Relaxed structures: PuRu2Si2

In PuRu2Si2, one Pu atom in 5 was replaced by Sc, La or Hf. All runs used one cell of 25 atoms, in which the atoms and the lattice relaxed.

PuRu2Si2 (I4/mmm), spin-polarized, relaxed in r2SCAN:
{"group": "I4/mmm", "cell": {"a": 4.161, "c": 9.763}, "sites": [["Pu", "2a", 0, 0, 0], ["Ru", "4d", 0, 0.5, 0.25], ["Si", "4e", 0, 0, 0.3663]]}

Sc substituting for Pu in PuRu2Si2 (I4/mmm), 1 in 5, spin-polarized, relaxed in PBEsol:
{"group": "I4/m", "cell": {"a": 9.161, "c": 9.593}, "sites": [["Pu", "8h", 0.1001, 0.7003, 0.5], ["Ru", "4d", 0, 0.5, 0.25], ["Ru", "16i", 0.0985, 0.1995, 0.2456], ["Sc", "2a", 0, 0, 0], ["Si", "4e", 0, 0, 0.3698], ["Si", "16i", 0.1028, 0.6984, 0.1279]]}

La substituting for Pu in PuRu2Si2 (I4/mmm), 1 in 5, spin-polarized, relaxed in PBEsol:
{"group": "I4/m", "cell": {"a": 9.221, "c": 9.702}, "sites": [["La", "2a", 0, 0, 0], ["Pu", "8h", 0.1001, 0.701, 0.5], ["Ru", "4d", 0, 0.5, 0.25], ["Ru", "16i", 0.1005, 0.2007, 0.2515], ["Si", "4e", 0, 0, 0.3705], ["Si", "16i", 0.0998, 0.699, 0.1307]]}

Hf substituting for Pu in PuRu2Si2 (I4/mmm), 1 in 5, spin-polarized, relaxed in PBEsol:
{"group": "I4/m", "cell": {"a": 9.146, "c": 9.576}, "sites": [["Hf", "2a", 0, 0, 0], ["Pu", "8h", 0.1, 0.7012, 0.5], ["Ru", "4d", 0, 0.5, 0.25], ["Ru", "16i", 0.098, 0.1989, 0.243], ["Si", "4e", 0, 0, 0.3699], ["Si", "16i", 0.1037, 0.6974, 0.1271]]}

Hf substituting for Pu in PuRu2Si2 (I4/mmm), 1 in 5, spin-polarized, relaxed in r2SCAN:
{"group": "I4/m", "cell": {"a": 9.267, "c": 9.618}, "sites": [["Hf", "2a", 0, 0, 0], ["Pu", "8h", 0.0979, 0.7028, 0.5], ["Ru", "4d", 0, 0.5, 0.25], ["Ru", "16i", 0.0985, 0.1989, 0.2426], ["Si", "4e", 0, 0, 0.364], ["Si", "16i", 0.1029, 0.6977, 0.1303]]}
